Relaxed structures from a DFT study of interstitial Co in CdSe (P63mc)

They can include metastable forms and reference structures, such as a clean host or a free molecule. Learned potentials proposed many of the starting structures, and made any amorphous part.

A periodic cell (Cd24CoSe24, charge +3, atomic moments summing to 2.1 μB), relaxed in r2SCAN+rVV10:
49
Lattice="8.6326 0 -7.0431 -4.3163 7.476 -7.0431 4.3163 7.476 7.0431" pbc="T T T"
Co 4.339 7.174 -12.515
Se 4.358 5.041 -7.874
Se 2.103 8.746 -7.863
Se 6.564 8.788 -7.894
Cd -1.829 6.258 -7.153
Cd 4.318 2.541 -7.053
Cd 6.535 6.294 -7.059
Cd 2.195 6.263 -7.02
Cd 4.332 9.845 -7.009
Se 8.649 2.106 -4.575
Se -2.217 6.292 -4.451
Se 6.584 13.762 -4.456
Se 4.3 2.543 -4.422
Se 6.501 6.131 -4.434
Se 2.12 6.285 -4.395
Se 4.398 9.874 -4.388
Se 8.626 9.927 -4.398
Se 0.091 10.116 -4.308
Cd 0.071 4.897 -3.552
Cd 8.643 4.876 -3.592
Cd 10.757 8.629 -3.565
Cd 4.324 12.338 -3.551
Cd 2.206 1.251 -3.506
Cd 4.276 5.02 -3.527
Cd 6.532 8.594 -3.487
Cd 2.187 8.751 -3.458
Cd 6.353 1.299 -3.415
Cd -1.978 8.794 -3.449
Cd 8.659 12.317 -3.406
Cd 0.074 12.593 -3.348
Se 8.525 4.822 -0.955
Se 2.246 1.289 -0.862
Se 0.008 5.015 -0.927
Se 4.284 5.05 -0.894
Se 6.528 8.668 -0.861
Se 10.75 8.726 -0.916
Se 4.484 12.345 -0.927
Se 2.119 8.789 -0.829
Se 0.029 12.759 -0.644
Cd 0.003 2.516 -0.201
Cd 10.507 6.237 -0.116
Cd 6.467 6.191 0.025
Cd 2.145 6.285 0.002
Cd 4.366 9.86 0.029
Cd 0.029 10.167 0.025
Cd 4.334 2.626 0.099
Se 2.178 6.125 2.652
Se 6.563 6.234 2.673
Se 4.304 9.9 2.662

A periodic cell (Cd24CoSe24, charge +3, atomic moments summing to 3.5 μB), relaxed in r2SCAN+rVV10:
49
Lattice="8.6326 0 -7.0431 -4.3163 7.476 -7.0431 4.3163 7.476 7.0431" pbc="T T T"
Co 4.35 7.209 -12.541
Se 4.333 5.047 -7.872
Se 2.064 8.756 -7.866
Se 6.527 8.805 -7.888
Cd -1.853 6.246 -7.172
Cd 4.29 2.543 -7.055
Cd 6.503 6.308 -7.06
Cd 2.173 6.277 -7.022
Cd 4.289 9.865 -7.014
Cd 8.637 10.174 -7.025
Se 8.629 2.133 -4.559
Se -2.241 6.283 -4.457
Se 6.596 13.772 -4.48
Se 4.278 2.543 -4.419
Se 6.496 6.127 -4.433
Se 2.117 6.29 -4.398
Se 4.389 9.884 -4.393
Se 8.62 9.918 -4.404
Se 0.07 10.107 -4.305
Cd 8.638 4.846 -3.607
Cd 0.056 4.914 -3.559
Cd 10.757 8.637 -3.559
Cd 4.331 12.361 -3.587
Cd 2.176 1.264 -3.492
Cd 4.267 5.022 -3.526
Cd 6.517 8.593 -3.498
Cd 2.179 8.756 -3.466
Cd 6.33 1.292 -3.418
Cd -2 8.779 -3.444
Cd 8.636 12.304 -3.403
Cd 0.07 12.588 -3.362
Se 8.484 4.839 -0.963
Se 4.472 12.365 -0.952
Se -0.015 5.044 -0.933
Se 4.249 5.056 -0.892
Se 6.502 8.686 -0.872
Se 10.73 8.733 -0.91
Se 2.198 1.291 -0.84
Se 2.1 8.805 -0.835
Se 0 12.758 -0.659
Cd -0.037 2.552 -0.193
Cd 10.478 6.235 -0.135
Cd 6.424 6.213 0.023
Cd 2.12 6.308 0.012
Cd 4.34 9.888 0.012
Cd 4.295 2.635 0.107
Se 2.165 6.133 2.659
Se 6.552 6.251 2.668
Se 4.291 9.916 2.651

A periodic cell (Cd24CoSe24, charge +1, atomic moments summing to 1.9 μB), relaxed in r2SCAN+rVV10:
49
Lattice="8.6326 0 -7.0431 -4.3163 7.476 -7.0431 4.3163 7.476 7.0431" pbc="T T T"
Co 4.376 7.501 -11.633
Se 4.311 4.959 -7.858
Se 2.165 8.711 -7.863
Se 6.498 8.698 -7.858
Cd 2.156 6.217 -7.009
Cd 6.477 6.198 -7.015
Cd 4.334 9.948 -7.02
Se 8.655 2.444 -4.453
Se -2.17 6.24 -4.469
Se 6.559 13.723 -4.466
Se 4.333 2.504 -4.418
Se 2.146 6.242 -4.377
Se 6.49 6.196 -4.382
Se 8.657 9.948 -4.417
Se 0.045 9.963 -4.427
Se 4.376 9.982 -4.387
Cd 0.042 4.943 -3.487
Cd 4.306 4.987 -3.523
Cd 8.664 5.017 -3.493
Cd 2.208 8.744 -3.53
Cd 6.516 8.693 -3.528
Cd 4.33 12.455 -3.501
Cd 6.403 1.28 -3.417
Cd -2.028 8.766 -3.409
Cd 8.664 12.351 -3.411
Se 2.171 1.239 -0.951
Se 0.016 12.426 -0.956
Se 8.645 4.944 -0.876
Se -0.02 4.955 -0.87
Se 4.32 4.967 -0.887
Se 2.165 8.704 -0.893
Se 6.482 8.707 -0.892
Se 10.778 8.695 -0.946
Se 4.338 12.461 -0.882
Cd -0.006 2.433 -0.097
Cd 10.822 6.206 -0.104
Cd 2.147 13.702 -0.112
Cd 4.293 2.485 -0.021
Cd 2.155 6.21 -0.049
Cd 6.481 6.215 -0.047
Cd 8.643 9.916 -0.01
Cd 0.038 9.971 -0.007
Cd 4.322 9.953 -0.048
Se 2.181 6.182 2.597
Se 6.543 6.241 2.597
Se 4.309 9.976 2.597
Cd 4.381 4.99 3.439
Cd 6.476 8.737 3.446
Cd 2.181 8.676 3.452

A periodic cell (Cd24CoSe24, charge -1), relaxed in r2SCAN+rVV10:
49
Lattice="8.6326 0 -7.0431 -4.3163 7.476 -7.0431 4.3163 7.476 7.0431" pbc="T T T"
Cd 4.35 5.091 -10.584
Cd 2.253 8.707 -10.472
Se 4.241 4.989 -7.932
Se 6.417 8.681 -7.861
Se 1.995 8.765 -7.837
Cd 8.506 2.446 -7.182
Cd 6.414 6.17 -6.999
Cd 2.103 6.267 -7.034
Cd 4.214 9.93 -7.034
Cd 8.6 9.9 -7.012
Cd -0.278 9.797 -6.701
Co -2.665 8.48 -5.863
Se 8.754 2.301 -4.477
Se -2.251 6.48 -4.497
Se 4.467 2.536 -4.436
Se 2.172 6.215 -4.373
Se 6.503 6.194 -4.357
Se 4.446 9.974 -4.39
Se 8.681 10.043 -4.376
Se 6.436 13.715 -4.369
Se 0.362 10.149 -4.179
Cd 8.651 4.809 -3.584
Cd -0.133 5.14 -3.598
Cd 6.585 8.699 -3.505
Cd 4.306 12.45 -3.475
Cd 4.324 4.979 -3.444
Cd 2.39 8.661 -3.422
Cd -1.825 8.948 -3.386
Se 2.098 1.2 -1.068
Se 8.58 4.927 -0.916
Se -0.086 4.959 -0.929
Se 6.418 8.651 -0.856
Se 10.657 8.665 -0.935
Se -0.137 12.384 -0.851
Se 4.263 4.799 -0.81
Se 2.137 8.632 -0.796
Se 4.269 12.42 -0.836
Cd 2.044 13.637 -0.125
Cd 2.125 6.098 -0.018
Cd 6.397 6.124 -0.019
Cd 10.692 6.21 0.038
Cd 4.28 9.926 0.033
Cd 8.557 9.97 -0.03
Se 2.126 6.204 2.633
Se 6.533 6.301 2.627
Se 4.298 10.057 2.671
Cd 6.55 8.847 3.281
Cd 2.171 8.703 3.471
Cd 4.352 5.182 3.574

A periodic cell (Cd24CoSe24, atomic moments summing to 1.2 μB), relaxed in r2SCAN+rVV10:
49
Lattice="8.6326 0 -7.0431 -4.3163 7.476 -7.0431 4.3163 7.476 7.0431" pbc="T T T"
Cd 4.308 5.063 -10.573
Cd 2.217 8.695 -10.509
Se 4.251 4.986 -7.93
Se 2.033 8.747 -7.879
Se 6.412 8.685 -7.787
Cd 8.452 2.465 -7.166
Cd 6.417 6.16 -6.993
Cd 2.117 6.259 -7.039
Cd 4.208 9.943 -7.01
Cd 8.609 9.915 -7.001
Cd -0.198 9.838 -6.822
Co -2.614 8.502 -5.813
Se 8.715 2.379 -4.453
Se 4.444 2.535 -4.449
Se 2.195 6.236 -4.386
Se 6.51 6.194 -4.357
Se -2.215 6.405 -4.419
Se 4.428 9.971 -4.376
Se 8.671 10.033 -4.371
Se 6.431 13.71 -4.388
Se 0.268 10.089 -4.247
Cd 8.679 4.894 -3.559
Cd -0.045 5.11 -3.58
Cd 4.331 4.979 -3.465
Cd 6.57 8.698 -3.504
Cd 4.305 12.446 -3.478
Cd 2.348 8.687 -3.429
Cd -1.883 8.922 -3.292
Se 2.075 1.197 -1.051
Se 8.579 4.925 -0.911
Se -0.076 4.965 -0.924
Se 6.415 8.662 -0.859
Se 10.656 8.651 -0.941
Se -0.119 12.392 -0.865
Se 4.267 4.839 -0.835
Se 2.132 8.651 -0.805
Se 4.279 12.43 -0.839
Cd 2.056 13.587 -0.065
Cd 2.128 6.126 -0.028
Cd 6.405 6.143 -0.029
Cd 10.699 6.196 0.022
Cd 4.278 9.932 0.024
Cd 8.558 9.966 -0.043
Se 2.156 6.213 2.618
Se 6.526 6.283 2.62
Se 4.3 10.048 2.667
Cd 6.544 8.823 3.258
Cd 2.165 8.707 3.466
Cd 4.358 5.13 3.553

A periodic cell (Cd24CoSe24, charge +2, atomic moments summing to 2.7 μB), relaxed in r2SCAN+rVV10:
49
Lattice="8.6326 0 -7.0431 -4.3163 7.476 -7.0431 4.3163 7.476 7.0431" pbc="T T T"
Co 4.336 7.56 -11.639
Se 4.32 4.955 -7.859
Se 2.164 8.709 -7.865
Se 6.494 8.696 -7.869
Cd 2.17 6.216 -7.024
Cd 6.48 6.201 -7.03
Cd 4.332 9.947 -7.044
Se -2.26 6.277 -4.455
Se 6.637 13.748 -4.463
Se 8.659 2.42 -4.434
Se 4.284 2.526 -4.432
Se 6.471 6.186 -4.402
Se 2.131 6.264 -4.396
Se 8.657 9.882 -4.437
Se 0.091 9.992 -4.444
Se 4.394 9.984 -4.414
Cd 0.093 4.921 -3.475
Cd 4.284 5.004 -3.52
Cd 8.657 5.111 -3.474
Cd 6.501 8.674 -3.52
Cd 2.234 8.751 -3.522
Cd 4.259 12.416 -3.489
Cd 6.305 1.317 -3.396
Cd -1.937 8.801 -3.399
Cd 8.662 12.232 -3.391
Se 2.173 1.223 -0.92
Se 8.635 4.946 -0.873
Se -0.013 4.968 -0.869
Se 4.32 4.969 -0.894
Se 2.173 8.702 -0.897
Se 6.479 8.703 -0.895
Se 10.782 8.689 -0.917
Se 0.031 12.421 -0.934
Se 4.364 12.444 -0.885
Cd 0 2.451 -0.134
Cd 10.819 6.185 -0.136
Cd 2.183 13.674 -0.121
Cd 4.296 2.495 -0.035
Cd 2.169 6.217 -0.05
Cd 6.469 6.219 -0.05
Cd 4.326 9.938 -0.041
Cd 8.632 9.912 -0.023
Cd 0.041 9.953 -0.027
Se 2.199 6.168 2.596
Se 6.547 6.262 2.594
Se 4.289 9.978 2.603
Cd 4.397 5.003 3.467
Cd 2.188 8.654 3.481
Cd 6.453 8.742 3.479

A periodic cell (Cd24CoSe24, charge +2, atomic moments summing to 2.7 μB), relaxed in r2SCAN+rVV10:
49
Lattice="8.6326 0 -7.0431 -4.3163 7.476 -7.0431 4.3163 7.476 7.0431" pbc="T T T"
Cd 4.366 4.981 -10.525
Se 2.184 8.695 -7.961
Se 6.569 8.691 -8.022
Se 4.387 4.95 -7.89
Cd 2.146 6.074 -7.249
Cd 4.466 9.989 -7.23
Cd 6.54 6.228 -7.065
Cd 6.531 13.695 -7.066
Cd 8.547 10.023 -6.911
Co 2.221 8.726 -5.54
Se 2.2 6.45 -4.494
Se 4.162 9.844 -4.474
Se 0.232 9.877 -4.51
Se 4.316 2.526 -4.393
Se 8.73 2.509 -4.416
Se -2.132 6.203 -4.434
Se 6.554 6.23 -4.434
Se 6.504 13.648 -4.402
Se 8.601 9.961 -4.302
Cd 6.524 1.245 -3.811
Cd 4.368 5.053 -3.629
Cd -2.058 8.691 -3.639
Cd 4.296 12.431 -3.628
Cd 2.182 1.237 -3.508
Cd 8.683 4.984 -3.487
Cd 0.057 5.071 -3.548
Cd 6.438 8.684 -3.538
Cd 0.102 12.422 -3.546
Cd 2.133 8.718 -2.881
Se 4.304 5.033 -0.974
Se 4.283 12.379 -0.973
Se 2.136 1.186 -0.869
Se 0.046 4.986 -0.918
Se 8.644 5.01 -0.853
Se 6.467 8.715 -0.908
Se 10.806 8.706 -0.871
Se 0.021 12.412 -0.916
Se 2.167 8.705 -0.401
Cd 4.24 2.547 -0.232
Cd -0.001 2.502 -0.037
Cd 6.458 6.233 -0.036
Cd 8.638 9.913 -0.01
Cd 2.167 13.641 -0.02
Cd 2.163 6.095 0.13
Cd 4.436 9.988 0.124
Se 6.499 6.251 2.595
Se 2.235 6.192 2.738
Se 4.37 10.033 2.733
Cd 2.191 8.731 3.521

A periodic cell (Cd24CoSe24, charge +1, atomic moments summing to 1.9 μB), relaxed in r2SCAN+rVV10:
49
Lattice="8.6326 0 -7.0431 -4.3163 7.476 -7.0431 4.3163 7.476 7.0431" pbc="T T T"
Se 4.32 4.972 -7.952
Se 2.098 8.658 -7.957
Se 6.512 8.706 -7.946
Cd 4.285 9.942 -7.316
Cd 8.614 2.48 -7.056
Cd 2.127 6.148 -7.118
Cd 6.462 13.686 -7.051
Cd 6.456 6.224 -7.042
Cd -0.009 9.956 -7.029
Se 2.155 6.21 -4.463
Se 4.351 9.973 -4.543
Se 8.693 9.976 -4.47
Se 4.307 2.502 -4.436
Se 8.644 2.493 -4.404
Se -2.134 6.217 -4.422
Se 6.473 6.21 -4.402
Se 0.006 9.992 -4.391
Se 6.514 13.711 -4.41
Cd 6.47 1.263 -3.57
Cd 8.661 4.989 -3.56
Cd -2.151 8.708 -3.559
Cd 2.134 8.688 -3.63
Cd 6.57 8.703 -3.644
Cd 4.321 12.527 -3.647
Cd 4.303 4.982 -3.542
Cd 8.664 12.45 -3.544
Cd 2.269 1.206 -3.425
Cd 0.013 5.088 -3.426
Cd 10.738 8.675 -3.437
Co 4.285 9.935 -2.143
Se 4.297 4.951 -0.907
Se 8.601 5.013 -0.905
Se 2.282 8.779 -0.924
Se 6.332 8.779 -0.947
Se 4.293 12.296 -0.948
Se -0.016 12.468 -0.908
Se 2.16 1.192 -0.805
Se 0.018 5.011 -0.806
Se 10.727 8.72 -0.815
Cd 6.419 6.253 -0.074
Cd 0.046 9.979 -0.084
Cd 2.2 6.265 -0.023
Cd 8.543 9.97 -0.033
Cd 2.17 13.627 -0.018
Cd 4.32 9.963 0.495
Se 2.178 6.249 2.617
Se 6.469 6.264 2.581
Se 4.341 9.977 3.002
Cd 4.333 5.014 3.499

A periodic cell (Cd24CoSe24, charge +1, atomic moments summing to 1.9 μB), relaxed in r2SCAN+rVV10:
49
Lattice="8.6326 0 -7.0431 -4.3163 7.476 -7.0431 4.3163 7.476 7.0431" pbc="T T T"
Cd 4.319 4.981 -10.556
Cd 6.474 8.749 -10.561
Cd 2.144 8.667 -10.528
Se 4.282 5.013 -7.913
Se 2.141 8.69 -7.9
Se 6.453 8.696 -7.914
Cd 4.408 2.544 -7.157
Cd 8.597 9.959 -7.059
Cd 6.466 13.682 -7.052
Cd 8.566 2.496 -6.974
Cd 2.096 6.203 -7.028
Cd 6.464 6.219 -7.029
Cd 0.022 9.937 -6.993
Cd 4.302 9.924 -7.031
Se 4.26 2.37 -4.418
Se 8.59 2.472 -4.35
Se -2.171 6.244 -4.363
Se 2.109 6.224 -4.397
Se 6.444 6.155 -4.381
Se 0.011 10.007 -4.365
Se 4.288 9.966 -4.382
Se 8.625 9.973 -4.406
Se 6.49 13.687 -4.417
Cd 6.468 8.681 -3.688
Cd 4.238 4.925 -3.61
Cd -0.035 4.985 -3.495
Cd 8.648 4.965 -3.525
Cd 2.14 8.709 -3.505
Cd 4.344 12.466 -3.536
Cd 1.997 1.308 -3.208
Se 4.214 4.895 -0.954
Se 8.643 4.935 -0.884
Se -0.035 4.952 -0.862
Se 2.112 8.689 -0.869
Se 6.409 8.684 -0.933
Se 10.807 8.682 -0.922
Se -0.02 12.442 -0.908
Se 4.275 12.451 -0.899
Se 2.123 1.21 -0.672
Cd 6.395 6.033 -0.148
Cd 2.118 6.204 -0.006
Cd 4.247 9.969 -0.047
Cd 2.117 13.614 0.055
Co 7.059 8.359 1.302
Se 2.151 6.227 2.629
Se 6.523 6.293 2.585
Se 4.307 9.981 2.618
Cd 4.325 5.036 3.497
Cd 2.151 8.719 3.473

A periodic cell (Cd24CoSe24, charge +1, atomic moments summing to 1.9 μB), relaxed in r2SCAN+rVV10:
49
Lattice="8.6326 0 -7.0431 -4.3163 7.476 -7.0431 4.3163 7.476 7.0431" pbc="T T T"
Cd 4.356 4.986 -10.547
Se 2.179 8.687 -8.014
Se 6.537 8.698 -8.004
Se 4.368 4.959 -7.909
Cd 2.15 6.115 -7.171
Cd 4.414 9.969 -7.171
Cd 6.518 6.231 -7.06
Cd 6.513 13.688 -7.069
Cd 8.554 10.007 -6.934
Co 2.206 8.742 -5.544
Se 2.195 6.381 -4.481
Se 0.169 9.911 -4.498
Se 4.23 9.885 -4.472
Se 4.331 2.523 -4.409
Se 8.724 2.5 -4.423
Se -2.129 6.209 -4.426
Se 6.541 6.229 -4.426
Se 6.5 13.665 -4.415
Se 8.617 9.957 -4.317
Cd 6.527 1.247 -3.721
Cd 4.342 5.045 -3.62
Cd -2.048 8.707 -3.621
Cd 4.313 12.416 -3.62
Cd 2.197 1.243 -3.52
Cd 8.677 4.978 -3.509
Cd 0.07 5.065 -3.545
Cd 6.435 8.7 -3.536
Cd 0.093 12.403 -3.541
Cd 2.174 8.724 -2.976
Se 4.316 5.008 -0.961
Se 4.3 12.401 -0.96
Se 2.152 1.197 -0.881
Se 0.031 4.984 -0.906
Se 8.639 4.991 -0.871
Se 6.474 8.707 -0.896
Se 10.808 8.704 -0.877
Se 0.022 12.421 -0.902
Se 2.168 8.703 -0.482
Cd 4.274 2.523 -0.159
Cd 0.008 2.494 -0.034
Cd 6.464 6.219 -0.022
Cd 8.642 9.928 -0.018
Cd 2.176 13.655 -0.017
Cd 2.172 6.1 0.105
Cd 4.423 9.994 0.101
Se 6.501 6.245 2.612
Se 2.233 6.197 2.722
Se 4.369 10.023 2.719
Cd 2.197 8.727 3.516

A periodic cell (Cd48CoSe48, charge +1, atomic moments summing to 1.9 μB), relaxed in r2SCAN+rVV10:
97
Lattice="0 0 14.0861 12.9489 7.476 0 0 14.9521 0" pbc="T T T"
Co 0.03 0.029 2.46
Se 0.003 2.463 2.601
Se 2.174 6.202 2.64
Se 6.511 6.252 2.64
Se 0.008 9.932 2.63
Se 4.293 9.982 2.639
Se 8.605 9.989 2.63
Se 2.132 13.724 2.594
Se 6.458 13.73 2.639
Se 10.792 13.678 2.64
Se 4.359 17.467 2.629
Se 8.671 17.459 2.639
Se 10.849 21.208 2.594
Cd 4.356 5.003 3.527
Cd 2.163 8.692 3.527
Cd 6.452 8.741 3.526
Cd 8.61 12.477 3.528
Cd 6.512 16.22 3.526
Cd 10.799 16.169 3.527
Cd 8.623 19.927 3.548
Cd 0.008 5.032 3.56
Cd 10.688 8.784 3.63
Cd 0.014 12.339 3.632
Cd 4.356 12.444 3.555
Cd 2.278 16.263 3.634
Se 0.004 4.979 6.178
Se 4.329 4.99 6.163
Se 2.163 8.713 6.163
Se 6.47 8.727 6.162
Se 10.782 8.729 6.229
Se 0.006 12.448 6.232
Se 4.317 12.463 6.175
Se 8.629 12.465 6.163
Se 2.176 16.207 6.233
Se 6.488 16.204 6.162
Se 10.795 16.189 6.163
Se 8.643 19.94 6.17
Cd 2.173 6.226 7.047
Cd 6.481 6.24 7.043
Cd 4.312 9.962 7.045
Cd 6.481 13.717 7.045
Cd 10.785 13.703 7.047
Cd 8.647 17.441 7.043
Cd 0.004 2.505 7.07
Cd 0.005 9.927 7.061
Cd 8.601 9.988 7.062
Cd 2.177 13.7 7.072
Cd 4.36 17.467 7.063
Cd 10.784 21.175 7.07
Se 0 2.494 9.703
Se 2.162 6.222 9.685
Se 6.48 6.233 9.682
Se 0.003 9.947 9.693
Se 4.312 9.967 9.684
Se 8.618 9.976 9.694
Se 2.166 13.703 9.704
Se 6.474 13.709 9.683
Se 10.791 13.7 9.686
Se 8.64 17.443 9.682
Se 4.334 17.452 9.695
Se 10.788 21.177 9.703
Cd 2.172 1.254 10.529
Cd 10.777 8.727 10.531
Cd 0.002 12.442 10.525
Cd 0.001 4.992 10.563
Cd 4.323 4.992 10.56
Cd 2.165 8.711 10.56
Cd 6.466 8.72 10.559
Cd 4.329 12.453 10.56
Cd 8.629 12.467 10.561
Cd 6.486 16.196 10.56
Cd 10.787 16.189 10.56
Cd 8.624 19.928 10.56
Se 2.171 1.253 13.181
Se -0.001 4.986 13.211
Se 4.323 4.985 13.206
Se 2.158 8.709 13.206
Se 6.466 8.722 13.205
Se 10.77 8.722 13.183
Se 0.001 12.438 13.178
Se 4.327 12.451 13.208
Se 8.627 12.46 13.207
Se 6.48 16.198 13.206
Se 10.792 16.187 13.206
Se 8.62 19.925 13.209
Cd 12.942 9.956 13.992
Cd 2.158 13.704 13.984
Cd 10.791 21.171 13.987
Cd 2.164 6.221 14.076
Cd 6.472 6.236 14.078
Cd 0.002 9.953 14.067
Cd 4.308 9.959 14.076
Cd 8.62 9.97 14.066
Cd 6.477 13.711 14.076
Cd 10.785 13.699 14.076
Cd 4.325 17.447 14.065
Cd 8.639 17.431 14.076

A periodic cell (Cd48CoSe48, charge +2, atomic moments summing to 2.7 μB), relaxed in r2SCAN+rVV10:
97
Lattice="0 0 14.0861 12.9489 7.476 0 0 14.9521 0" pbc="T T T"
Cd 2.159 6.078 0.156
Cd 4.451 10.042 0.152
Cd 12.819 17.512 0.16
Se 6.479 6.226 2.616
Se 10.793 6.234 2.602
Se 8.636 9.959 2.603
Se 12.941 9.966 2.604
Se 2.156 13.706 2.614
Se 6.47 13.708 2.603
Se 10.788 13.7 2.613
Se 4.325 17.441 2.602
Se 8.631 17.432 2.603
Se 2.157 6.157 2.793
Se 4.375 9.997 2.789
Se 12.89 17.475 2.795
Cd 2.157 8.717 3.263
Cd 2.158 1.257 3.459
Cd 4.387 4.937 3.546
Cd 6.546 8.68 3.548
Cd 10.789 8.72 3.483
Cd 4.316 12.536 3.543
Cd 8.62 12.45 3.459
Cd 6.475 16.194 3.483
Cd 10.718 16.152 3.548
Cd 8.645 19.924 3.459
Cd 12.943 20.018 3.548
Cd 12.876 12.413 3.55
Se 2.159 1.253 6.111
Se 10.789 8.714 6.135
Se 8.622 12.448 6.111
Se 6.472 16.193 6.134
Se 8.641 19.924 6.111
Se 4.374 4.946 6.19
Se 2.16 8.717 6.192
Se 6.531 8.688 6.191
Se 12.893 12.418 6.194
Se 4.317 12.524 6.188
Se 10.729 16.157 6.192
Se 12.945 19.996 6.192
Cd 2.159 6.089 6.88
Cd 4.436 10.036 6.882
Cd 12.831 17.503 6.87
Cd 0.003 2.43 7.042
Cd 10.742 6.245 7.044
Cd 8.676 9.991 7.043
Cd 6.521 13.724 7.041
Cd 4.313 17.389 7.044
Cd 8.587 17.466 7.042
Cd 6.523 6.2 7.062
Cd 10.744 13.669 7.064
Cd 2.157 13.755 7.061
Co 2.15 8.716 8.606
Se 0.013 2.519 9.68
Se 4.308 2.53 9.682
Se 6.508 6.212 9.69
Se 2.156 6.448 9.655
Se 4.117 9.85 9.651
Se 0.188 9.853 9.651
Se 8.596 9.955 9.681
Se 2.16 13.739 9.69
Se 6.448 13.676 9.68
Se 10.76 13.682 9.692
Se 8.668 17.435 9.681
Se 10.818 21.153 9.682
Cd 4.322 5.028 10.52
Cd 6.438 8.697 10.518
Cd 10.791 8.72 10.528
Cd 0.039 12.44 10.518
Cd 4.279 12.437 10.517
Cd 12.944 12.492 10.518
Cd 6.474 16.195 10.528
Cd 10.821 16.169 10.517
Cd 2.163 1.283 10.591
Cd 8.597 12.436 10.591
Cd 8.668 19.916 10.593
Cd 2.143 8.716 11.271
Se 0.024 4.999 13.165
Se 4.296 5.004 13.166
Se 6.449 8.726 13.164
Se 10.791 8.716 13.167
Se 0.007 12.423 13.164
Se 4.308 12.429 13.164
Se 8.633 12.456 13.219
Se 2.158 16.193 13.219
Se 6.474 16.194 13.167
Se 10.821 16.2 13.164
Se 8.631 19.931 13.22
Se 2.161 8.72 13.76
Cd 4.33 2.503 14.041
Cd 8.632 9.946 14.042
Cd 12.934 9.975 14.042
Cd 6.457 13.709 14.042
Cd 8.638 17.418 14.041
Cd 10.809 21.181 14.04
Cd 6.464 6.234 14.056
Cd 2.155 13.687 14.053
Cd 10.805 13.707 14.051

A periodic cell (Cd48CoSe48, charge +1, atomic moments summing to 1.9 μB), relaxed in r2SCAN+rVV10:
97
Lattice="0 0 14.0861 12.9489 7.476 0 0 14.9521 0" pbc="T T T"
Cd 2.155 6.099 0.107
Cd 4.429 10.029 0.102
Cd 12.835 17.508 0.11
Se 6.479 6.225 2.636
Se 10.786 6.237 2.627
Se 8.639 9.967 2.629
Se 12.945 9.962 2.628
Se 2.158 13.71 2.635
Se 6.476 13.711 2.63
Se 10.784 13.702 2.633
Se 4.32 17.437 2.628
Se 8.626 17.442 2.627
Se 2.157 6.176 2.742
Se 4.365 9.993 2.738
Se 12.902 17.472 2.745
Cd 2.159 8.723 3.343
Cd 2.157 1.254 3.499
Cd 4.36 4.951 3.537
Cd 6.524 8.696 3.537
Cd 10.79 8.722 3.507
Cd 12.9 12.429 3.535
Cd 4.319 12.512 3.536
Cd 8.624 12.455 3.499
Cd 6.474 16.198 3.506
Cd 10.741 16.172 3.535
Cd 8.639 19.929 3.498
Cd 12.942 19.995 3.536
Se 2.157 1.249 6.143
Se 2.155 8.715 6.116
Se 8.624 12.453 6.143
Se 8.636 19.927 6.143
Se 4.348 4.958 6.18
Se 6.509 8.701 6.18
Se 10.787 8.717 6.152
Se 12.91 12.429 6.178
Se 4.317 12.493 6.18
Se 6.471 16.193 6.151
Se 10.751 16.175 6.178
Se 12.943 19.975 6.18
Cd 2.153 6.132 6.96
Cd 12.946 9.93 7.05
Cd 4.391 10.005 6.967
Cd 6.497 13.715 7.049
Cd 8.604 17.453 7.05
Cd 12.869 17.485 6.956
Cd 6.498 6.213 7.056
Cd 10.761 6.24 7.051
Cd 8.657 9.98 7.051
Cd 2.158 13.73 7.057
Cd 10.764 13.687 7.058
Cd 4.315 17.411 7.051
Co 2.16 8.726 8.551
Se 0.006 2.517 9.691
Se 4.316 2.521 9.692
Se 6.498 6.22 9.694
Se 2.161 6.368 9.662
Se 0.121 9.905 9.661
Se 4.198 9.899 9.67
Se 8.611 9.961 9.692
Se 2.163 13.732 9.694
Se 6.457 13.693 9.692
Se 10.774 13.695 9.695
Se 8.658 17.436 9.692
Se 10.813 21.169 9.693
Cd 0.013 5.019 10.537
Cd 4.309 5.024 10.539
Cd 6.442 8.713 10.539
Cd 0.029 12.439 10.539
Cd 4.294 12.435 10.539
Cd 10.831 16.191 10.535
Cd 2.162 1.273 10.582
Cd 10.792 8.725 10.554
Cd 8.614 12.45 10.583
Cd 6.476 16.2 10.555
Cd 8.656 19.925 10.582
Cd 2.153 8.724 11.137
Se 0.001 4.984 13.19
Se 4.31 4.986 13.192
Se 8.629 4.981 13.221
Se 6.472 8.719 13.192
Se 10.789 8.72 13.196
Se -0.001 12.455 13.192
Se 4.314 12.454 13.192
Se 8.631 12.459 13.222
Se 2.156 16.195 13.221
Se 6.472 16.195 13.197
Se 10.795 16.198 13.189
Se 2.155 8.72 13.642
Cd 6.469 6.229 14.08
Cd 10.791 6.234 14.069
Cd 8.637 9.96 14.072
Cd 12.94 9.965 14.071
Cd 2.157 13.699 14.08
Cd 6.47 13.71 14.073
Cd 10.793 13.708 14.076
Cd 4.321 17.442 14.07
Cd 8.628 17.434 14.069
